Relaxed structures: LaYLu2O6

In LaYLu2O6, every Y atom was replaced by Al, Fe or Bi. Each began in the structure of LaYLu2O6, and the atoms and the lattice relaxed within its symmetry.

LaBiLu2O6 (Pm), held on the lattice of LaYLu2O6, relaxed in PBE (VASP):
{"group": "Pm", "cell": {"a": 5.926, "b": 3.664, "c": 6.541, "beta": 91.02}, "sites": [["Bi", "1b", 0.7532, 0.5, 0.3338], ["La", "1b", 0.2329, 0.5, 0.6619], ["Lu", "1a", 0.246, 0, 0.1629], ["Lu", "1a", 0.7363, 0, 0.8475], ["O", "1a", 0.0213, 0, 0.4894], ["O", "1a", 0.3619, 0, 0.8498], ["O", "1a", 0.6347, 0, 0.1602], ["O", "1b", 0.3576, 0.5, 0.3176], ["O", "1b", 0.6596, 0.5, 0.6776], ["O", "1b", 0.9965, 0.5, 0.9992]]}
